Relaxed structures: TiAl2

Films of TiAl2 with (001) faces were cut to different thicknesses. Each has the bulk's composition, and bare surfaces. The in-plane lattice was held at the bulk's, and all atoms relaxed.

The (001) surface of TiAl2 (I41/amd), 6.0 Å film, relaxed in PBEsol (VASP):
6
Lattice="3.9343 0 0 0 3.9343 0 0 0 17.1714" pbc="T T F"
Al 1.967 0 6.493
Ti 0 1.967 6.758
Al 0 0 8.586
Al 1.967 1.967 8.586
Ti 0 1.967 10.414
Al 1.967 0 10.678

The (001) surface of TiAl2 (I41/amd), 12.1 Å film, relaxed in PBEsol (VASP):
12
Lattice="3.9343 0 0 0 3.9343 0 0 0 23.2029" pbc="T T F"
Al 1.967 0 6.474
Ti 0 1.967 6.756
Al 0 0 8.566
Al 1.967 1.967 8.565
Ti 0 1.967 10.472
Al 1.967 0 10.663
Al 0 0 12.54
Ti 1.967 1.967 12.731
Al 1.967 0 14.637
Al 0 1.967 14.638
Ti 1.967 1.967 16.447
Al 0 0 16.729

The (001) surface of TiAl2 (I41/amd), 18.1 Å film, relaxed in PBEsol (VASP):
18
Lattice="3.9343 0 0 0 3.9343 0 0 0 29.2343" pbc="T T F"
Al 1.967 0 6.477
Ti 0 1.967 6.757
Al 0 0 8.569
Al 1.967 1.967 8.565
Ti 0 1.967 10.472
Al 1.967 0 10.661
Al 0 0 12.53
Ti 1.967 1.967 12.734
Al 1.967 0 14.616
Al 0 1.967 14.618
Ti 1.967 1.967 16.5
Al 0 0 16.705
Al 0 1.967 18.573
Ti 1.967 0 18.762
Al 0 0 20.665
Al 1.967 1.967 20.669
Ti 1.967 0 22.478
Al 0 1.967 22.757
